Relaxed structures: SnS2

In SnS2, a fraction x of the S atoms was replaced by Se. Every composition used one cell of 12 atoms with 8 of these sites, and the atoms and the lattice relaxed.

Sn4Se7S (R3m), relaxed in PBE:
{"group": "R3m", "cell": {"a": 7.744, "c": 19.205}, "sites": [["S", "3a", 0, 0, 0.1342], ["Se", "3a", 0, 0, 0.6229], ["Se", "9b", 0.0007, 0.5004, 0.1243], ["Se", "9b", 0.1667, 0.3334, 0.9575], ["Sn", "3a", 0, 0, 0.3742], ["Sn", "9b", 0.0022, 0.5011, 0.8744]]}
